Crystal record: Ca2ZnY (P4mm)

This crystal was modelled from Ca2MgY (P4mm) by replacing Mg by Zn.

r2SCAN: meta-GGA DFT (our DFT code), gave the structure
PBEsol: plane-wave DFT (our DFT code), relaxed for itself

Computing times, on virtual CPUs of a shared AMD EPYC server
Method | k-points | One run
r2SCAN (our DFT code) | 10×10×4 | 47 s on 1 CPU
PBEsol (our DFT code) | 10×10×4 | 31 s on 1 CPU
TPSS (VASP) | 10×10×4 | not given
mBEEF (VASP) | 10×10×4 | not given
HSE06 (our DFT code) | 8×8×3 | 62 s on 2 CPUs
HISS+SOC (our DFT code) | 8×8×3 | 2 min on 8 CPUs
One run is the wall time to compute the 4-atom cell from scratch, at fixed geometry with those k-points, plus any analysis of its bands, orbitals and charges, which differs between methods.

The plasma energy is the unscreened one, from the bands' slopes on the Fermi surface, which was sampled on a fine grid of its own, and not on the k-mesh. It is not the plasmon's energy, which is shifted by transitions between bands. Among metals that have been measured, Drude fits to optical data mostly come within 10% of such values for simple and noble metals. They are up to about 40% lower for transition metals and their compounds, and lower still for strongly correlated ones. The mean over directions is a root mean square. The resistivity is only the part that phonons cause in a perfect, ordered crystal, by the Boltzmann equation with harmonic phonons and no thermal expansion. In tests, half of 74 compounds measured 1.1 to 2 times r2SCAN's value, or 1.2 to 2.1 times PBEsol's, in part from their defects. A quarter measured more, carbides often several times as much, and a few about a third less than was computed. With a mean free path under about 3 nm a real metal's resistivity begins to saturate. That is left out, and may be why PBEsol puts titanium's and vanadium's about 25% high. Vanadium's is 60% high in r2SCAN, which makes its coupling too strong. The mean over directions is the inverse of the mean conductivity, and is near a polycrystal's value.

data_Ca2ZnY
_symmetry_space_group_name_H-M 'P4mm'
_symmetry_Int_Tables_number 99
_cell_length_a 3.652
_cell_length_b 3.652
_cell_length_c 9.492
_cell_angle_alpha 90
_cell_angle_beta 90
_cell_angle_gamma 90
loop_
_atom_site_label
_atom_site_fract_x
_atom_site_fract_y
_atom_site_fract_z
Zn1 0.5 0.5 0.7784
Ca1 0 0 0.9765
Ca2 0.5 0.5 0.3045
Y1 0 0 0.609

Property | Method and value
Formation energy (eV/atom) | r2SCAN gives −0.137, PBEsol gives −0.114
Volume per atom (Å³) | r2SCAN gives 31.65, PBEsol gives 30.15
Resistivity from phonons at 300 K (mean over directions), in μΩ cm | r2SCAN gives 51.3, PBEsol gives 92.3
Drude plasma energy (mean over directions), in eV | r2SCAN gives 2.82, PBEsol gives 2.37

It has no band gap in r2SCAN. It has none in HSE06 or HISS+SOC either.

At 0 K, r2SCAN finds no imaginary vibration in a supercell of 128 atoms.